Relaxed structures: CdPb4Se5

Biaxial strain was applied to CdPb4Se5 in the (110) plane. Positive strain is tensile. Indices refer to the conventional cell of the ordered crystal (I4/mmm). The atoms and the rest of the lattice relaxed, so that the only stress is the imposed one.

CdPb4Se5 (I4/mmm), relaxed in HSE06 (our DFT code):
{"group": "I4/mmm", "cell": {"a": 4.333, "c": 30.24}, "sites": [["Cd", "2a", 0, 0, 0], ["Pb", "4e", 0, 0, 0.2001], ["Pb", "4e", 0, 0, 0.4047], ["Se", "2b", 0, 0, 0.5], ["Se", "4e", 0, 0, 0.091], ["Se", "4e", 0, 0, 0.2983]]}

CdPb4Se5 (I4/mmm), relaxed in rSCAN (VASP):
{"group": "I4/mmm", "cell": {"a": 4.323, "c": 30.179}, "sites": [["Cd", "2a", 0, 0, 0], ["Pb", "4e", 0, 0, 0.1995], ["Pb", "4e", 0, 0, 0.4039], ["Se", "2b", 0, 0, 0.5], ["Se", "4e", 0, 0, 0.0919], ["Se", "4e", 0, 0, 0.2987]]}

CdPb4Se5 (I4/mmm), -1% biaxial strain in the (110) plane, relaxed in HSE06 (our DFT code):
{"group": "Fmmm", "cell": {"a": 6.066, "b": 6.141, "c": 29.937}, "sites": [["Cd", "4a", 0, 0, 0], ["Pb", "8i", 0, 0, 0.1996], ["Pb", "8i", 0, 0, 0.4041], ["Se", "4b", 0, 0, 0.5], ["Se", "8i", 0, 0, 0.0916], ["Se", "8i", 0, 0, 0.2986]]}

CdPb4Se5 (I4/mmm), -1% biaxial strain in the (110) plane, relaxed in PBEsol (our DFT code):
{"group": "Fmmm", "cell": {"a": 5.989, "b": 6.063, "c": 29.566}, "sites": [["Cd", "4a", 0, 0, 0], ["Pb", "8i", 0, 0, 0.1986], ["Pb", "8i", 0, 0, 0.4029], ["Se", "4b", 0, 0, 0.5], ["Se", "8i", 0, 0, 0.0924], ["Se", "8i", 0, 0, 0.299]]}

CdPb4Se5 (I4/mmm), -1% biaxial strain in the (110) plane, relaxed in r2SCAN (our DFT code):
{"group": "Fmmm", "cell": {"a": 6.068, "b": 6.143, "c": 29.95}, "sites": [["Cd", "4a", 0, 0, 0], ["Pb", "8i", 0, 0, 0.1992], ["Pb", "8i", 0, 0, 0.4038], ["Se", "4b", 0, 0, 0.5], ["Se", "8i", 0, 0, 0.0917], ["Se", "8i", 0, 0, 0.2986]]}

CdPb4Se5 (I4/mmm), +1% biaxial strain in the (110) plane, relaxed in HSE06 (our DFT code):
{"group": "Fmmm", "cell": {"a": 6.118, "b": 6.189, "c": 30.541}, "sites": [["Cd", "4a", 0, 0, 0], ["Pb", "8i", 0, 0, 0.2009], ["Pb", "8i", 0, 0, 0.4055], ["Se", "4b", 0, 0, 0.5], ["Se", "8i", 0, 0, 0.0902], ["Se", "8i", 0, 0, 0.298]]}

CdPb4Se5 (I4/mmm), +1% biaxial strain in the (110) plane, relaxed in PBEsol (our DFT code):
{"group": "Fmmm", "cell": {"a": 6.038, "b": 6.11, "c": 30.163}, "sites": [["Cd", "4a", 0, 0, 0], ["Pb", "8i", 0, 0, 0.1994], ["Pb", "8i", 0, 0, 0.4038], ["Se", "4b", 0, 0, 0.5], ["Se", "8i", 0, 0, 0.0917], ["Se", "8i", 0, 0, 0.2989]]}

CdPb4Se5 (I4/mmm), +1% biaxial strain in the (110) plane, relaxed in r2SCAN (our DFT code):
{"group": "Fmmm", "cell": {"a": 6.118, "b": 6.191, "c": 30.555}, "sites": [["Cd", "4a", 0, 0, 0], ["Pb", "8i", 0, 0, 0.2004], ["Pb", "8i", 0, 0, 0.4051], ["Se", "4b", 0, 0, 0.5], ["Se", "8i", 0, 0, 0.0905], ["Se", "8i", 0, 0, 0.2981]]}

CdPb4Se5 (I4/mmm), +2% biaxial strain in the (110) plane, relaxed in HSE06 (our DFT code):
{"group": "Fmmm", "cell": {"a": 6.111, "b": 6.25, "c": 30.844}, "sites": [["Cd", "4a", 0, 0, 0], ["Pb", "8i", 0, 0, 0.2018], ["Pb", "8i", 0, 0, 0.4066], ["Se", "4b", 0, 0, 0.5], ["Se", "8i", 0, 0, 0.0891], ["Se", "8i", 0, 0, 0.2974]]}

CdPb4Se5 (I4/mmm), +2% biaxial strain in the (110) plane, relaxed in PBEsol (our DFT code):
{"group": "Fmmm", "cell": {"a": 6.028, "b": 6.171, "c": 30.462}, "sites": [["Cd", "4a", 0, 0, 0], ["Pb", "8i", 0, 0, 0.2], ["Pb", "8i", 0, 0, 0.4044], ["Se", "4b", 0, 0, 0.5], ["Se", "8i", 0, 0, 0.0911], ["Se", "8i", 0, 0, 0.2987]]}

CdPb4Se5 (I4/mmm), +2% biaxial strain in the (110) plane, relaxed in r2SCAN (our DFT code):
{"group": "Fmmm", "cell": {"a": 6.109, "b": 6.252, "c": 30.858}, "sites": [["Cd", "4a", 0, 0, 0], ["Pb", "8i", 0, 0, 0.2012], ["Pb", "8i", 0, 0, 0.4061], ["Se", "4b", 0, 0, 0.5], ["Se", "8i", 0, 0, 0.0895], ["Se", "8i", 0, 0, 0.2976]]}

CdPb4Se5 (I4/mmm), +2% biaxial strain in the (110) plane, relaxed in rSCAN (VASP):
{"group": "Fmmm", "cell": {"a": 6.091, "b": 6.237, "c": 30.781}, "sites": [["Cd", "4a", 0, 0, 0], ["Pb", "8i", 0, 0, 0.2008], ["Pb", "8i", 0, 0, 0.4054], ["Se", "4b", 0, 0, 0.5], ["Se", "8i", 0, 0, 0.0905], ["Se", "8i", 0, 0, 0.298]]}

CdPb4Se5 (I4/mmm), +2% biaxial strain in the (110) plane, other dimensions held, relaxed in HSE06 (our DFT code):
{"group": "Fmmm", "cell": {"a": 6.128, "b": 6.25, "c": 30.844}, "sites": [["Cd", "4a", 0, 0, 0], ["Pb", "8i", 0, 0, 0.2019], ["Pb", "8i", 0, 0, 0.4067], ["Se", "4b", 0, 0, 0.5], ["Se", "8i", 0, 0, 0.089], ["Se", "8i", 0, 0, 0.2974]]}

CdPb4Se5 (I4/mmm), +2% biaxial strain in the (110) plane, other dimensions held, relaxed in PBEsol (our DFT code):
{"group": "Fmmm", "cell": {"a": 6.05, "b": 6.171, "c": 30.462}, "sites": [["Cd", "4a", 0, 0, 0], ["Pb", "8i", 0, 0, 0.2001], ["Pb", "8i", 0, 0, 0.4045], ["Se", "4b", 0, 0, 0.5], ["Se", "8i", 0, 0, 0.091], ["Se", "8i", 0, 0, 0.2987]]}

CdPb4Se5 (I4/mmm), +2% biaxial strain in the (110) plane, other dimensions held, relaxed in r2SCAN (our DFT code):
{"group": "Fmmm", "cell": {"a": 6.129, "b": 6.252, "c": 30.858}, "sites": [["Cd", "4a", 0, 0, 0], ["Pb", "8i", 0, 0, 0.2013], ["Pb", "8i", 0, 0, 0.4062], ["Se", "4b", 0, 0, 0.5], ["Se", "8i", 0, 0, 0.0894], ["Se", "8i", 0, 0, 0.2975]]}
